Relaxed structures: Ni2CuSn

The crystal structure of Ni2CuSn was changed from Fm-3m to P4/mmm or Pmmn. The composition was held, and the atoms and the lattice relaxed within each structure's symmetry.

Ni2CuSn (Fm-3m), unstable to distortion according to a learned potential, relaxed in LDA (GPAW):
{"group": "Fm-3m", "cell": {"a": 5.827}, "sites": [["Cu", "4a", 0, 0, 0], ["Ni", "8c", 0.25, 0.25, 0.25], ["Sn", "4b", 0, 0, 0.5]]}

Ni2CuSn (Fm-3m), unstable to distortion according to a learned potential, relaxed in MS1 (VASP):
{"group": "Fm-3m", "cell": {"a": 5.891}, "sites": [["Cu", "4a", 0, 0, 0], ["Ni", "8c", 0.25, 0.25, 0.25], ["Sn", "4b", 0, 0, 0.5]]}

Ni2CuSn (P4/mmm), relaxed in r2SCAN (VASP):
{"group": "P4/mmm", "cell": {"a": 3.793, "c": 3.609}, "sites": [["Cu", "1a", 0, 0, 0], ["Ni", "2e", 0, 0.5, 0.5], ["Sn", "1c", 0.5, 0.5, 0]]}

Ni2CuSn (P4/mmm), relaxed in LDA (GPAW):
{"group": "P4/mmm", "cell": {"a": 3.731, "c": 3.552}, "sites": [["Cu", "1a", 0, 0, 0], ["Ni", "2e", 0, 0.5, 0.5], ["Sn", "1c", 0.5, 0.5, 0]]}

Ni2CuSn (P4/mmm), relaxed in MS1 (VASP):
{"group": "P4/mmm", "cell": {"a": 3.758, "c": 3.616}, "sites": [["Cu", "1a", 0, 0, 0], ["Ni", "2e", 0, 0.5, 0.5], ["Sn", "1c", 0.5, 0.5, 0]]}

Ni2CuSn (Pmmn), relaxed in LDA (GPAW):
{"group": "Pmmn", "origin": 2, "cell": {"a": 4.223, "b": 5.337, "c": 4.38}, "sites": [["Cu", "2a", 0.25, 0.25, 0.7069], ["Ni", "4e", 0.25, 0.5005, 0.1871], ["Sn", "2b", 0.25, 0.75, 0.6912]]}

Ni2CuSn (Pmmn), relaxed in MS1 (VASP):
{"group": "Pmmn", "origin": 2, "cell": {"a": 4.282, "b": 5.361, "c": 4.433}, "sites": [["Cu", "2a", 0.25, 0.25, 0.7102], ["Ni", "4e", 0.25, 0.5004, 0.1898], ["Sn", "2b", 0.25, 0.75, 0.6933]]}
